La2PdPtBi2 (P-3m1)

La2PdPtBi2 was built from LaPdSb (P63/mmc) by making a 2 + 2 superlattice of Pd and Pt (0001) planes, then replacing Sb by Bi.

The geometry is from PBEsol (VASP, 450 eV cutoff) under symmetry constraints. Values from the machine-learned potential PET-MAD-S 1.6 and mBEEF (VASP) follow a separate relaxation.

Computing times, on virtual CPUs of a shared AMD EPYC server
Method | k-points | One run
PBEsol (VASP) | 8×8×2 | 3.7 min on 6 CPUs
mBEEF (VASP) | 8×8×2 | 2.8 min on 16 CPUs
HSE06 (VASP) | 4×4×1 | 13 min on 16 CPUs
PET-MAD-S 1.6 | n/a | under 1 s on 1 CPU
One run is the wall time to compute the 12-atom cell from scratch, at fixed geometry with those k-points, plus any analysis of its bands, orbitals and charges, which differs between methods. Semilocal runs correct the energies, forces and stresses of HSE06 (VASP) for a coarse k-mesh, and a single run's time leaves them out.

A machine-learned potential finds that this structure, once disturbed, distorts and gains at least 9 meV per atom. mBEEF is a meta-GGA that was fitted to molecules, solids and adsorption together.

The crystal is trigonal, P-3m1 (No. 164), with a = 4.693 Å, c = 16.121 Å. Its sites are Pt 2d (2/3, 1/3, 0.1111); Pd 2d (1/3, 2/3, 0.3513); Bi 2d (1/3, 2/3, 0.1337), 2d (2/3, 1/3, 0.3822); La 2c (0, 0, 0.2498), 1a (0, 0, 0), 1b (0, 0, 1/2).

Property | Method and value
Formation energy (eV/atom) | PBEsol gives −0.919, PET-MAD-S 1.6 gives −1.049, mBEEF gives −1.084
Volume per atom (Å³) | PBEsol gives 25.63, PET-MAD-S 1.6 gives 26.44, mBEEF gives 26.20
Bulk modulus (GPa) | PET-MAD-S 1.6 gives 70

It has no band gap in PBEsol. It has none in HSE06 either.

At 0 K, PET-MAD-S 1.6 finds a vibration that is very soft or unstable.